NiZnSn8 (C222)

The starting structure is that of AuSn4 (Ccce), with Au replaced by equal parts of Ni and Zn in one ordered arrangement.

Method
The geometry is from PBE (420 eV cutoff) under symmetry constraints. Values from the machine-learned potential PET-OMat-S follow a separate relaxation.

Computing times, on virtual CPUs of a shared Intel Xeon (Granite Rapids) server
Method | k-points | One run
PBE | 6×6×5 | 1.9 min on 2 CPUs
r2SCAN+rVV10 | 6×6×5 | 3.6 min on 1 CPU
PET-OMat-S | n/a | under 1 s on 1 CPU
One run is the wall time to compute the 10-atom cell from scratch, at fixed geometry with those k-points, plus any analysis of its bands, orbitals and charges, which differs between methods.

The density of states is a broadened average over interpolated bands, and can be 20% or more from the value at the Fermi level itself. The properties listed below are for a state with no moment on Ni.

Structure
The crystal is orthorhombic (C222). Its primitive cell in extended XYZ format, in Å:
10
Lattice="3.2306 -5.9372 0 3.2306 5.9372 0 0 0 6.4792" pbc="T T T"
Ni 0 0 0
Zn 3.231 0 3.24
Sn 2.052 -1.478 5.431
Sn 4.409 1.478 5.431
Sn 5.432 -1.52 4.433
Sn 4.409 -1.478 1.048
Sn 5.432 1.52 2.046
Sn 2.052 1.478 1.048
Sn 1.029 -1.52 2.046
Sn 1.029 1.52 4.433

Properties
Property | PBE | PET-OMat-S
Formation energy (eV/atom) | −0.011 | −0.031
Volume per atom (Å³) | 24.85 | 24.72
Bulk modulus (GPa) | 50 | 47
Density of states at E_F (states/eV per atom) | 0.50 | n/a
Shear modulus (GPa) | 15 | 16
Highest phonon at Γ (cm⁻¹) | 157 | 175

It has no band gap in PBE.

Stability
At 0 K, PBE finds no imaginary vibration at the zone centre.